Relaxed structures: CoSn

In CoSn, every Co atom was replaced by Ni or Pt. Each began in the structure of CoSn, and the atoms and the lattice relaxed within its symmetry.

CoSn (Pm-3m), spin-polarized, relaxed in LDA (GPAW):
{"group": "Pm-3m", "cell": {"a": 3.065}, "sites": [["Co", "1a", 0, 0, 0], ["Sn", "1b", 0.5, 0.5, 0.5]]}

NiSn (Pm-3m), unstable to distortion according to a learned potential, relaxed in LDA (GPAW):
{"group": "Pm-3m", "cell": {"a": 3.115}, "sites": [["Ni", "1a", 0, 0, 0], ["Sn", "1b", 0.5, 0.5, 0.5]]}

PtSn (Pm-3m), unstable to distortion according to a learned potential, relaxed in LDA (GPAW):
{"group": "Pm-3m", "cell": {"a": 3.296}, "sites": [["Pt", "1a", 0, 0, 0], ["Sn", "1b", 0.5, 0.5, 0.5]]}

PtSn (Pm-3m), unstable to distortion according to a learned potential, relaxed in r2SCAN (VASP):
{"group": "Pm-3m", "cell": {"a": 3.34}, "sites": [["Pt", "1a", 0, 0, 0], ["Sn", "1b", 0.5, 0.5, 0.5]]}

PtSn (Pm-3m), held on the lattice of CoSn, relaxed in PBEsol (VASP):
{"group": "Pm-3m", "cell": {"a": 3.103}, "sites": [["Pt", "1a", 0, 0, 0], ["Sn", "1b", 0.5, 0.5, 0.5]]}

PtSn (Pm-3m), held on the lattice of CoSn, relaxed in LDA (GPAW):
{"group": "Pm-3m", "cell": {"a": 3.065}, "sites": [["Pt", "1a", 0, 0, 0], ["Sn", "1b", 0.5, 0.5, 0.5]]}

PtSn (Pm-3m), held on the lattice of CoSn, relaxed in r2SCAN (VASP):
{"group": "Pm-3m", "cell": {"a": 3.136}, "sites": [["Pt", "1a", 0, 0, 0], ["Sn", "1b", 0.5, 0.5, 0.5]]}
